La2GeBr2 (R-3m)

La2GeBr2 was modelled from La2GeI2 (R-3m) by replacing I by Br.

Method
We optimised the atoms and lattice with plane-wave r2SCAN+D3(BJ) in VASP, keeping the symmetry. For comparison we relaxed it with rev-vdW-DF2 (VASP) and the machine-learned potential MACE-MPA-0+D3(BJ).

Computing times, on virtual CPUs of a shared Intel Xeon server
Method | k-points | One run
r2SCAN+D3(BJ) (VASP) | 7×7×7 | not given
rev-vdW-DF2 (VASP) | 7×7×7 | not given
r2SCAN+rVV10 (VASP) | 7×7×7 | not given
HSE06 (PySCF) | 4×4×4 | 3.8 h on 1 CPU
MACE-MPA-0+D3(BJ) | n/a | under 1 s on 1 CPU
One run is the wall time to compute the 5-atom cell from scratch, at fixed geometry with those k-points, plus any analysis of its bands, orbitals and charges, which differs between methods.

The formation energy's elemental references include the Br2 molecule.

Structure
The crystal is trigonal, R-3m (No. 166, hexagonal axes), with a = 4.405 Å, c = 29.866 Å. Its sites are Ge 3a (0, 0, 0); Br 6c (0, 0, 0.2173); La 6c (0, 0, 0.3903). La has 3 Br at 3.10 and 3 Ge at 3.06 Å.

Properties
Band gap (eV): r2SCAN+D3(BJ) gives 0.64, rev-vdW-DF2 gives 0.40
Formation energy (eV/atom): r2SCAN+D3(BJ) gives −1.871, rev-vdW-DF2 gives −1.683, MACE-MPA-0+D3(BJ) gives −1.683
Volume per atom (Å³): r2SCAN+D3(BJ) gives 33.45, rev-vdW-DF2 gives 33.20, MACE-MPA-0+D3(BJ) gives 34.02
Bulk modulus (GPa): r2SCAN+D3(BJ) gives 25, rev-vdW-DF2 gives 25, MACE-MPA-0+D3(BJ) gives 20
Harmonic-mean electron mass (m_e): r2SCAN+D3(BJ) gives 0.435, rev-vdW-DF2 gives 0.357

In r2SCAN+D3(BJ) the gap is indirect; the valence edge is mainly Ge p and La d; the conduction edge is mainly La d. Local-orbital LDA in the program CP2K disagrees on the band gap, giving 0.14 eV.

Stability
At 0 K, rev-vdW-DF2 finds no imaginary vibration at the zone centre.